Relaxed structures: Cd7HgS2Se6

One point defect at a time was put into Cd7HgS2Se6: Hg-on-S antisite (next to 3 Cd and 1 Hg); S vacancy (next to 4 Cd); Cd vacancy (site 2 of 3). The perfect cell has 32 atoms. Its lattice was held, and the atoms relaxed.

Cd7HgS2Se6 (P3m1), relaxed in r2SCAN:
{"group": "P3m1", "cell": {"a": 8.597, "c": 7.01}, "sites": [["Cd", "1c", "2/3", "1/3", 0.4873], ["Cd", "3d", 0.1627, 0.3254, 0.5049], ["Cd", "3d", 0.5046, 0.0091, 0.0036], ["Hg", "1a", 0, 0, 0.9874], ["S", "1a", 0, 0, 0.62], ["S", "1c", "2/3", "1/3", 0.1231], ["Se", "3d", 0.167, 0.334, 0.1254], ["Se", "3d", 0.501, 0.002, 0.6245]]}

Cd7HgS2Se6 (P3m1), relaxed in PBEsol:
{"group": "P3m1", "cell": {"a": 8.521, "c": 6.951}, "sites": [["Cd", "1c", "2/3", "1/3", 0.4871], ["Cd", "3d", 0.1626, 0.3251, 0.5048], ["Cd", "3d", 0.5047, 0.0093, 0.0036], ["Hg", "1a", 0, 0, 0.9873], ["S", "1a", 0, 0, 0.6205], ["S", "1c", "2/3", "1/3", 0.1232], ["Se", "3d", 0.167, 0.334, 0.1254], ["Se", "3d", 0.501, 0.002, 0.6246]]}

A neutral Hg-on-S antisite (next to 3 Cd and 1 Hg) in Cd7HgS2Se6 (P3m1), 32-atom cell, spin-polarized, relaxed in r2SCAN:
{"group": "P3m1", "cell": {"a": 8.597, "c": 14.02}, "sites": [["Cd", "1c", "2/3", "1/3", 0.2606], ["Cd", "1c", "2/3", "1/3", 0.7589], ["Cd", "3d", 0.1649, 0.3298, 0.7452], ["Cd", "3d", 0.1694, 0.3388, 0.2523], ["Cd", "3d", 0.5049, 0.0098, 0.4997], ["Cd", "3d", 0.5065, 0.0131, 0.0027], ["Hg", "1a", 0, 0, 0.1705], ["Hg", "1a", 0, 0, 0.5097], ["Hg", "1a", 0, 0, 0.9655], ["S", "1a", 0, 0, 0.6941], ["S", "1c", "2/3", "1/3", 0.4412], ["S", "1c", "2/3", "1/3", 0.9403], ["Se", "3d", 0.1673, 0.3345, 0.441], ["Se", "3d", 0.1738, 0.3476, 0.9354], ["Se", "3d", 0.5021, 0.0042, 0.1905], ["Se", "3d", 0.5025, 0.005, 0.6886]]}

A neutral Hg-on-S antisite (next to 3 Cd and 1 Hg) in Cd7HgS2Se6 (P3m1), 32-atom cell, spin-polarized, relaxed in PBEsol:
{"group": "P3m1", "cell": {"a": 8.521, "c": 13.903}, "sites": [["Cd", "1c", "2/3", "1/3", 0.2614], ["Cd", "1c", "2/3", "1/3", 0.7584], ["Cd", "3d", 0.1647, 0.3293, 0.7455], ["Cd", "3d", 0.1697, 0.3394, 0.2524], ["Cd", "3d", 0.5049, 0.0097, 0.4997], ["Cd", "3d", 0.507, 0.014, 0.0027], ["Hg", "1a", 0, 0, 0.1693], ["Hg", "1a", 0, 0, 0.51], ["Hg", "1a", 0, 0, 0.9647], ["S", "1a", 0, 0, 0.6938], ["S", "1c", "2/3", "1/3", 0.4418], ["S", "1c", "2/3", "1/3", 0.9397], ["Se", "3d", 0.1671, 0.3343, 0.4408], ["Se", "3d", 0.174, 0.348, 0.9357], ["Se", "3d", 0.5023, 0.0047, 0.6886], ["Se", "3d", 0.5024, 0.0048, 0.1904]]}

A neutral S vacancy (next to 4 Cd) in Cd7HgS2Se6 (P3m1), 32-atom cell, relaxed in r2SCAN:
{"group": "P3m1", "cell": {"a": 8.597, "c": 14.02}, "sites": [["Cd", "1c", "2/3", "1/3", 0.3115], ["Cd", "1c", "2/3", "1/3", 0.7564], ["Cd", "3d", 0.1638, 0.3275, 0.2418], ["Cd", "3d", 0.1654, 0.3308, 0.7449], ["Cd", "3d", 0.5066, 0.0132, 0.006], ["Cd", "3d", 0.5123, 0.0245, 0.4864], ["Hg", "1a", 0, 0, 0.509], ["Hg", "1a", 0, 0, 0.999], ["S", "1a", 0, 0, 0.1845], ["S", "1a", 0, 0, 0.6921], ["S", "1c", "2/3", "1/3", 0.938], ["Se", "3d", 0.1655, 0.3311, 0.4341], ["Se", "3d", 0.1703, 0.3405, 0.9369], ["Se", "3d", 0.5033, 0.0066, 0.6787], ["Se", "3d", 0.5106, 0.0211, 0.1971]]}

A neutral S vacancy (next to 4 Cd) in Cd7HgS2Se6 (P3m1), 32-atom cell, relaxed in PBEsol:
{"group": "P3m1", "cell": {"a": 8.521, "c": 13.903}, "sites": [["Cd", "1c", "2/3", "1/3", 0.3123], ["Cd", "1c", "2/3", "1/3", 0.7566], ["Cd", "3d", 0.1635, 0.3271, 0.2421], ["Cd", "3d", 0.1654, 0.3307, 0.7447], ["Cd", "3d", 0.5067, 0.0135, 0.0062], ["Cd", "3d", 0.5133, 0.0266, 0.4858], ["Hg", "1a", 0, 0, 0.5089], ["Hg", "1a", 0, 0, 0.9988], ["S", "1a", 0, 0, 0.184], ["S", "1a", 0, 0, 0.6919], ["S", "1c", "2/3", "1/3", 0.9382], ["Se", "3d", 0.1655, 0.331, 0.434], ["Se", "3d", 0.1704, 0.3408, 0.9369], ["Se", "3d", 0.5034, 0.0068, 0.6783], ["Se", "3d", 0.5111, 0.0222, 0.1978]]}

A neutral Cd vacancy (site 2 of 3) in Cd7HgS2Se6 (P3m1), 32-atom cell, spin-polarized, relaxed in r2SCAN:
31
Lattice="8.5969 0 0 -4.2985 7.4452 0 0 0 14.0201" pbc="T T T"
Hg 0.005 0.003 0.139
Se 4.283 0.004 2.635
Se 2.145 3.707 2.635
Se 6.42 3.706 2.644
S 0.006 0.004 2.711
Cd 2.187 6.226 3.522
Cd -0.014 2.434 3.586
Cd -2.197 6.216 3.586
Cd 4.281 2.471 3.667
S 4.299 2.482 6.164
Se -0.114 2.58 6.221
Se -2.121 6.057 6.221
Se 2.168 6.215 6.183
Hg 0.144 0.083 6.963
Cd 4.255 0.106 6.959
Cd 2.219 3.632 6.959
Se 6.439 3.718 9.461
S 0.023 0.013 9.618
Se 4.289 0.022 9.645
Se 2.164 3.703 9.645
Cd -0.073 2.451 10.429
Cd -2.213 6.156 10.429
Cd 2.223 6.247 10.408
Cd 4.381 2.529 10.56
Se -0.008 2.476 13.125
S 4.301 2.483 13.143
Se -2.158 6.2 13.125
Se 2.163 6.212 13.112
Cd 4.301 0.061 13.984
Cd 2.203 3.695 13.984
Cd 6.388 3.688 14.01

A neutral Cd vacancy (site 2 of 3) in Cd7HgS2Se6 (P3m1), 32-atom cell, spin-polarized, relaxed in PBEsol:
31
Lattice="8.5215 0 0 -4.2607 7.3798 0 0 0 13.9027" pbc="T T T"
Hg 0.006 0.003 0.141
Se 4.246 0.005 2.616
Se 2.127 3.675 2.616
Se 6.365 3.675 2.628
S 0.009 0.005 2.688
Cd 2.172 6.174 3.5
Cd -0.011 2.411 3.571
Cd 4.242 2.449 3.648
Cd -2.178 6.165 3.571
S 4.285 2.474 6.125
Se 2.146 6.159 6.139
Se -0.133 2.565 6.181
Se -2.106 5.982 6.181
Hg 0.136 0.079 6.918
Cd 4.202 0.109 6.891
Cd 2.196 3.585 6.891
Se 6.379 3.683 9.312
S 0.027 0.016 9.538
Se 4.249 0.025 9.56
Se 2.146 3.667 9.56
Cd -0.091 2.442 10.339
Cd -2.191 6.08 10.339
Cd 2.204 6.193 10.313
Cd 4.36 2.517 10.47
Se -0.007 2.455 13.011
S 4.267 2.464 13.028
Se -2.138 6.146 13.011
Se 2.146 6.159 12.997
Cd 4.265 0.063 13.868
Cd 2.187 3.662 13.868
Cd 6.334 3.657 13.899
